Relaxed structures: MnSi

The amount of Zn in MnSi was varied, by putting it in place of one Si atom in cells of 32, 16 and 8 atoms. In each cell the atoms and the lattice relaxed.

Zn substituting for Si in MnSi (P213), 6.25% Zn, spin-polarized, relaxed in PBEsol (VASP):
{"group": "R3", "cell": {"a": 12.659, "c": 7.806}, "sites": [["Mn", "3a", 0, 0, 0.1013], ["Mn", "9b", 0.0009, 0.5001, 0.1128], ["Mn", "9b", 0.0074, 0.6295, 0.629], ["Mn", "9b", 0.0089, 0.1314, 0.6367], ["Mn", "9b", 0.0379, 0.2124, 0.9623], ["Mn", "9b", 0.1724, 0.4581, 0.9596], ["Si", "9b", 0.0002, 0.5012, 0.404], ["Si", "9b", 0.0511, 0.8551, 0.2014], ["Si", "9b", 0.0523, 0.3538, 0.1976], ["Si", "9b", 0.1368, 0.1168, 0.8654], ["Si", "9b", 0.1494, 0.6992, 0.1966], ["Zn", "3a", 0, 0, 0.4029]]}

Zn substituting for Si in MnSi (P213), 12.5% Zn, spin-polarized, relaxed in PBEsol (VASP):
{"group": "R3", "cell": {"a": 6.335, "c": 15.74}, "sites": [["Mn", "3a", 0, 0, 0.325], ["Mn", "3a", 0, 0, 0.8181], ["Mn", "9b", 0.0869, 0.4035, 0.7236], ["Mn", "9b", 0.0946, 0.4172, 0.2284], ["Si", "3a", 0, 0, 0.6733], ["Si", "9b", 0.0347, 0.7639, 0.4444], ["Si", "9b", 0.0454, 0.7697, 0.9402], ["Zn", "3a", 0, 0, 0.1738]]}

Zn substituting for Si in MnSi (P213), 25% Zn, spin-polarized, relaxed in PBEsol (VASP) (doubtful):
{"group": "R3", "cell": {"a": 6.333, "c": 8.004}, "sites": [["Mn", "3a", 0, 0, 0.8518], ["Mn", "9b", 0.0942, 0.6792, 0.0503], ["Si", "9b", 0.0417, 0.276, 0.6161], ["Zn", "3a", 0, 0, 0.1489]]}

Zn substituting for Si in MnSi (P213), 25% Zn, spin-polarized, relaxed in PBE (GPAW):
{"group": "R3", "cell": {"a": 6.421, "c": 8.131}, "sites": [["Mn", "3a", 0, 0, 0.8512], ["Mn", "9b", 0.094, 0.6786, 0.0507], ["Si", "9b", 0.0423, 0.2768, 0.6159], ["Zn", "3a", 0, 0, 0.1491]]}

Zn substituting for Si in MnSi (P213), 25% Zn, spin-polarized, relaxed in r2SCAN (VASP) (doubtful):
{"group": "R3", "cell": {"a": 6.477, "c": 8.307}, "sites": [["Mn", "3a", 0, 0, 0.8485], ["Mn", "9b", 0.0953, 0.6865, 0.0526], ["Si", "9b", 0.0412, 0.2737, 0.6135], ["Zn", "3a", 0, 0, 0.1532]]}
